Monoclinic PdAuCuSn4 from first principles

This crystal was derived from Pd2CuSn4 (R-3m) by replacing 50% of the Pd by Au in an ordered pattern.

We optimised the atoms and lattice with plane-wave r2SCAN in our DFT code, keeping the symmetry. For comparison we relaxed it with the hybrid HSE06 (our DFT code), PBEsol (our DFT code) and the machine-learned potential PET-MAD-S 1.6.

Computing times, on virtual CPUs of a shared AMD EPYC server
Method | k-points | One run
r2SCAN (our DFT code) | 8×5×4 | 1.8 min on 4 CPUs
r2SCAN (VASP) | 8×5×4 | not given
PBEsol (our DFT code) | 8×5×4 | 3 min on 1 CPU
r2SCAN+D3(BJ)-ATM (our DFT code) | 8×5×4 | 88 s on 2 CPUs
HSE12s (our DFT code) | 8×5×4 | 85 s on 12 CPUs
HSE06 (our DFT code) | 8×5×4 | 79 s on 12 CPUs
PET-MAD-S 1.6 | n/a | 1 s on 1 CPU
One run is the wall time to compute the 14-atom cell from scratch, at fixed geometry with those k-points, plus any analysis of its bands, orbitals and charges, which differs between methods.

HSE06 tends to make a metal's bands too wide and its moments too large, so a GGA is often nearer to measurement. The density of states is a broadened average over interpolated bands, and can be 20% or more from the value at the Fermi level itself.

Property | r2SCAN | HSE06 | PBEsol | PET-MAD-S 1.6
Formation energy (eV/atom) | −0.161 | −0.219 | −0.245 | −0.163
Volume per atom (Å³) | 21.75 | 21.83 | 21.37 | 21.76
Bulk modulus (GPa) | n/a | n/a | n/a | 81
Density of states within 0.4 eV of E_F (states/eV per atom) | 0.36 | 0.32 | 0.38 | n/a

It has no band gap in r2SCAN. It has none in HSE12s or HSE06 either.

At 0 K, PET-MAD-S 1.6 finds no imaginary vibration at the zone centre.

data_PdAuCuSn4
_symmetry_space_group_name_H-M 'P2/m'
_symmetry_Int_Tables_number 10
_cell_length_a 7.637
_cell_length_b 4.357
_cell_length_c 9.471
_cell_angle_alpha 90
_cell_angle_beta 104.94
_cell_angle_gamma 90
loop_
_atom_site_label
_atom_site_fract_x
_atom_site_fract_y
_atom_site_fract_z
Cu1 0 0 0
Cu2 0.5 0.5 0
Au1 0.0953 0 0.2827
Pd1 0.5985 0.5 0.2876
Sn1 0.2049 0 0.6068
Sn2 0.3072 0.5 0.4004
Sn3 0.866 0.5 0.1249
Sn4 0.3881 0 0.1347